Relaxed structures: Hf4TiSe10

In a sheet of Hf4TiSe10, every Ti atom was replaced by Zr, Mo or Sn. Each began in the structure of Hf4TiSe10, and the atoms and the in-plane lattice relaxed within its symmetry.

A sheet of Hf4TiSe10, relaxed in PBEsol (VASP):
15
Lattice="15.9658 0.0029 0 -0.4218 3.6426 0 0 0 16.1996" pbc="T T F"
Se 8.397 0.972 6.52
Se 4.997 2.424 6.529
Se 11.374 3.163 6.498
Se 2.022 0.234 6.556
Se 14.8 1.714 6.572
Ti 0 0 8.1
Hf 6.28 0.727 8.104
Hf 12.668 1.467 8.073
Hf 2.876 2.179 8.126
Hf 9.264 2.918 8.095
Se 0.744 1.932 9.627
Se 13.522 3.411 9.643
Se 4.171 0.483 9.701
Se 10.547 1.221 9.671
Se 7.147 2.673 9.679

A sheet of Hf4ZrSe10, relaxed in PBEsol (VASP):
15
Lattice="16.1829 0.0039 0 -0.4273 3.6902 0 0 0 16.2222" pbc="T T F"
Se 2.15 0.249 6.534
Se 8.518 0.986 6.543
Se 14.879 1.723 6.532
Se 5.119 2.463 6.54
Se 11.492 3.2 6.546
Zr 0 0 8.111
Hf 6.391 0.74 8.109
Hf 12.767 1.478 8.116
Hf 2.989 2.216 8.106
Hf 9.365 2.954 8.113
Se 4.264 0.494 9.676
Se 10.637 1.232 9.682
Se 0.876 1.971 9.69
Se 7.237 2.708 9.68
Se 13.606 3.445 9.688

A sheet of Hf4MoSe10, unstable to distortion according to a learned potential, relaxed in PBEsol (VASP):
15
Lattice="15.6794 0.0087 0 -0.4129 3.5657 0 0 0 16.2052" pbc="T T F"
Se 1.956 0.226 6.443
Se 8.258 0.956 6.51
Se 14.558 1.686 6.485
Se 4.872 2.371 6.486
Se 11.235 3.108 6.51
Mo 0 0 8.103
Hf 6.128 0.71 8.095
Hf 12.55 1.453 8.115
Hf 2.717 2.121 8.09
Hf 9.139 2.865 8.11
Se 4.031 0.467 9.695
Se 10.394 1.204 9.719
Se 0.708 1.889 9.72
Se 7.009 2.618 9.696
Se 13.311 3.348 9.762

A sheet of Hf4SnSe10, relaxed in PBEsol (VASP):
15
Lattice="16.3084 0.0129 0 -0.4285 3.7011 0 0 0 16.2149" pbc="T T F"
Se 2.15 0.249 6.35
Se 5.276 2.486 6.398
Se 8.658 1.002 6.57
Se 14.867 1.721 6.638
Se 11.626 3.221 6.742
Hf 3.082 2.232 7.814
Hf 6.453 0.747 8.041
Sn 0 0 8.107
Hf 9.427 2.967 8.174
Hf 12.798 1.482 8.4
Se 4.254 0.493 9.473
Se 1.013 1.993 9.577
Se 7.222 2.712 9.645
Se 10.604 1.228 9.817
Se 13.73 3.465 9.865
